Relaxed structures: Ba3SrZr2O8

A uniaxial stress strained Ba3SrZr2O8 along [001]. Positive strain is tensile. Indices refer to the conventional cell of the ordered crystal (Amm2). On the tetragonal axes of the simpler crystal in which Ba and Sr aren't told apart, [001] is of the type <001>. The atoms and the rest of the lattice relaxed, so that the only stress is the imposed one.

Ba3SrZr2O8 (Amm2), relaxed in PBE (CP2K):
{"group": "Amm2", "cell": {"a": 5.974, "b": 5.973, "c": 13.498}, "sites": [["Ba", "2a", 0, 0, 0.3519], ["Ba", "2a", 0, 0, 0.6478], ["Ba", "2b", 0.5, 0, 0.8516], ["O", "2a", 0, 0, 0.1582], ["O", "2a", 0, 0, 0.8441], ["O", "2b", 0.5, 0, 0.3375], ["O", "2b", 0.5, 0, 0.6562], ["O", "8f", 0.2526, 0.2479, 0.002], ["Sr", "2b", 0.5, 0, 0.1435], ["Zr", "2a", 0, 0, 0.0014], ["Zr", "2b", 0.5, 0, 0.4999]]}

Ba3SrZr2O8 (Amm2), -1.5% uniaxial strain along [001], relaxed in r2SCAN (VASP):
{"group": "Amm2", "cell": {"a": 5.933, "b": 5.933, "c": 13.103}, "sites": [["Ba", "2a", 0, 0, 0.3522], ["Ba", "2a", 0, 0, 0.6478], ["Ba", "2b", 0.5, 0, 0.1485], ["O", "2a", 0, 0, 0.1582], ["O", "2a", 0, 0, 0.8393], ["O", "2b", 0.5, 0, 0.3416], ["O", "2b", 0.5, 0, 0.6645], ["O", "8f", 0.2528, 0.2476, 0.9979], ["Sr", "2b", 0.5, 0, 0.8569], ["Zr", "2a", 0, 0, 0.9986], ["Zr", "2b", 0.5, 0, 0.5008]]}

Ba3SrZr2O8 (Amm2), -1.5% uniaxial strain along [001], relaxed in PBEsol (VASP):
{"group": "Amm2", "cell": {"a": 5.903, "b": 5.903, "c": 12.968}, "sites": [["Ba", "2a", 0, 0, 0.3529], ["Ba", "2a", 0, 0, 0.6472], ["Ba", "2b", 0.5, 0, 0.852], ["O", "2a", 0, 0, 0.1616], ["O", "2a", 0, 0, 0.8407], ["O", "2b", 0.5, 0, 0.3348], ["O", "2b", 0.5, 0, 0.6593], ["O", "8f", 0.2527, 0.2476, 0.002], ["Sr", "2b", 0.5, 0, 0.1432], ["Zr", "2a", 0, 0, 0.0013], ["Zr", "2b", 0.5, 0, 0.499]]}

Ba3SrZr2O8 (Amm2), -1.5% uniaxial strain along [001], relaxed in PBE (CP2K):
{"group": "Amm2", "cell": {"a": 5.996, "b": 5.996, "c": 13.299}, "sites": [["Ba", "2a", 0, 0, 0.3526], ["Ba", "2a", 0, 0, 0.6474], ["Ba", "2b", 0.5, 0, 0.1478], ["O", "2a", 0, 0, 0.1569], ["O", "2a", 0, 0, 0.8408], ["O", "2b", 0.5, 0, 0.343], ["O", "2b", 0.5, 0, 0.6638], ["O", "8f", 0.2528, 0.2478, 0.9981], ["Sr", "2b", 0.5, 0, 0.8565], ["Zr", "2a", 0, 0, 0.9986], ["Zr", "2b", 0.5, 0, 0.5004]]}

Ba3SrZr2O8 (Amm2), +1.5% uniaxial strain along [001], relaxed in r2SCAN (VASP):
{"group": "Amm2", "cell": {"a": 5.89, "b": 5.89, "c": 13.502}, "sites": [["Ba", "2a", 0, 0, 0.3508], ["Ba", "2a", 0, 0, 0.6486], ["Ba", "2b", 0.5, 0, 0.8505], ["O", "2a", 0, 0, 0.1585], ["O", "2a", 0, 0, 0.844], ["O", "2b", 0.5, 0, 0.3383], ["O", "2b", 0.5, 0, 0.6566], ["O", "8f", 0.2526, 0.2479, 0.0022], ["Sr", "2b", 0.5, 0, 0.143], ["Zr", "2a", 0, 0, 0.0012], ["Zr", "2b", 0.5, 0, 0.4997]]}

Ba3SrZr2O8 (Amm2), +1.5% uniaxial strain along [001], relaxed in PBEsol (VASP):
{"group": "Amm2", "cell": {"a": 5.86, "b": 5.859, "c": 13.362}, "sites": [["Ba", "2a", 0, 0, 0.3512], ["Ba", "2a", 0, 0, 0.6481], ["Ba", "2b", 0.5, 0, 0.8509], ["O", "2a", 0, 0, 0.1595], ["O", "2a", 0, 0, 0.8429], ["O", "2b", 0.5, 0, 0.3375], ["O", "2b", 0.5, 0, 0.6576], ["O", "8f", 0.2524, 0.2479, 0.0021], ["Sr", "2b", 0.5, 0, 0.1435], ["Zr", "2a", 0, 0, 0.0011], ["Zr", "2b", 0.5, 0, 0.4994]]}

Ba3SrZr2O8 (Amm2), +1.5% uniaxial strain along [001], relaxed in PBE (CP2K):
{"group": "Amm2", "cell": {"a": 5.953, "b": 5.953, "c": 13.704}, "sites": [["Ba", "2a", 0, 0, 0.352], ["Ba", "2a", 0, 0, 0.6487], ["Ba", "2b", 0.5, 0, 0.1488], ["O", "2a", 0, 0, 0.1549], ["O", "2a", 0, 0, 0.8429], ["O", "2b", 0.5, 0, 0.3447], ["O", "2b", 0.5, 0, 0.6608], ["O", "8f", 0.2525, 0.248, 0.9979], ["Sr", "2b", 0.5, 0, 0.8571], ["Zr", "2a", 0, 0, 0.9987], ["Zr", "2b", 0.5, 0, 0.4999]]}

Ba3SrZr2O8 (Amm2), +3% uniaxial strain along [001], relaxed in r2SCAN (VASP):
{"group": "Amm2", "cell": {"a": 5.871, "b": 5.871, "c": 13.701}, "sites": [["Ba", "2a", 0, 0, 0.3514], ["Ba", "2a", 0, 0, 0.6497], ["Ba", "2b", 0.5, 0, 0.1499], ["O", "2a", 0, 0, 0.1548], ["O", "2a", 0, 0, 0.8425], ["O", "2b", 0.5, 0, 0.3442], ["O", "2b", 0.5, 0, 0.6599], ["O", "8f", 0.2525, 0.2479, 0.9976], ["Sr", "2b", 0.5, 0, 0.8579], ["Zr", "2a", 0, 0, 0.9989], ["Zr", "2b", 0.5, 0, 0.5002]]}

Ba3SrZr2O8 (Amm2), +3% uniaxial strain along [001], relaxed in PBEsol (VASP):
{"group": "Amm2", "cell": {"a": 5.841, "b": 5.841, "c": 13.56}, "sites": [["Ba", "2a", 0, 0, 0.3507], ["Ba", "2a", 0, 0, 0.6482], ["Ba", "2b", 0.5, 0, 0.8505], ["O", "2a", 0, 0, 0.1584], ["O", "2a", 0, 0, 0.8441], ["O", "2b", 0.5, 0, 0.3391], ["O", "2b", 0.5, 0, 0.6567], ["O", "8f", 0.2524, 0.248, 0.0022], ["Sr", "2b", 0.5, 0, 0.1429], ["Zr", "2a", 0, 0, 0.0011], ["Zr", "2b", 0.5, 0, 0.4996]]}

Ba3SrZr2O8 (Amm2), +3% uniaxial strain along [001], relaxed in PBE (CP2K):
{"group": "Amm2", "cell": {"a": 5.935, "b": 5.934, "c": 13.907}, "sites": [["Ba", "2a", 0, 0, 0.352], ["Ba", "2a", 0, 0, 0.6491], ["Ba", "2b", 0.5, 0, 0.1491], ["O", "2a", 0, 0, 0.1536], ["O", "2a", 0, 0, 0.8439], ["O", "2b", 0.5, 0, 0.3455], ["O", "2b", 0.5, 0, 0.6588], ["O", "8f", 0.2524, 0.2479, 0.9977], ["Sr", "2b", 0.5, 0, 0.8584], ["Zr", "2a", 0, 0, 0.9988], ["Zr", "2b", 0.5, 0, 0.4998]]}

Ba3SrZr2O8 (Amm2), +3% uniaxial strain along [001], other dimensions held, relaxed in r2SCAN (VASP):
{"group": "Amm2", "cell": {"a": 5.91, "b": 5.91, "c": 13.701}, "sites": [["Ba", "2a", 0, 0, 0.3518], ["Ba", "2a", 0, 0, 0.6494], ["Ba", "2b", 0.5, 0, 0.1495], ["O", "2a", 0, 0, 0.1546], ["O", "2a", 0, 0, 0.8428], ["O", "2b", 0.5, 0, 0.3444], ["O", "2b", 0.5, 0, 0.6595], ["O", "8f", 0.2525, 0.2479, 0.9977], ["Sr", "2b", 0.5, 0, 0.8585], ["Zr", "2a", 0, 0, 0.9988], ["Zr", "2b", 0.5, 0, 0.5001]]}

Ba3SrZr2O8 (Amm2), +3% uniaxial strain along [001], other dimensions held, relaxed in PBEsol (VASP):
{"group": "Amm2", "cell": {"a": 5.88, "b": 5.88, "c": 13.56}, "sites": [["Ba", "2a", 0, 0, 0.351], ["Ba", "2a", 0, 0, 0.6478], ["Ba", "2b", 0.5, 0, 0.8509], ["O", "2a", 0, 0, 0.1582], ["O", "2a", 0, 0, 0.8442], ["O", "2b", 0.5, 0, 0.3395], ["O", "2b", 0.5, 0, 0.6565], ["O", "8f", 0.2523, 0.248, 0.0022], ["Sr", "2b", 0.5, 0, 0.1424], ["Zr", "2a", 0, 0, 0.0011], ["Zr", "2b", 0.5, 0, 0.4997]]}

Ba3SrZr2O8 (Amm2), +3% uniaxial strain along [001], other dimensions held, relaxed in PBE (CP2K):
{"group": "Amm2", "cell": {"a": 5.974, "b": 5.974, "c": 13.907}, "sites": [["Ba", "2a", 0, 0, 0.3512], ["Ba", "2a", 0, 0, 0.6476], ["Ba", "2b", 0.5, 0, 0.8512], ["O", "2a", 0, 0, 0.1559], ["O", "2a", 0, 0, 0.8466], ["O", "2b", 0.5, 0, 0.3418], ["O", "2b", 0.5, 0, 0.6543], ["O", "8f", 0.2524, 0.2479, 0.0023], ["Sr", "2b", 0.5, 0, 0.1408], ["Zr", "2a", 0, 0, 0.0013], ["Zr", "2b", 0.5, 0, 0.5002]]}
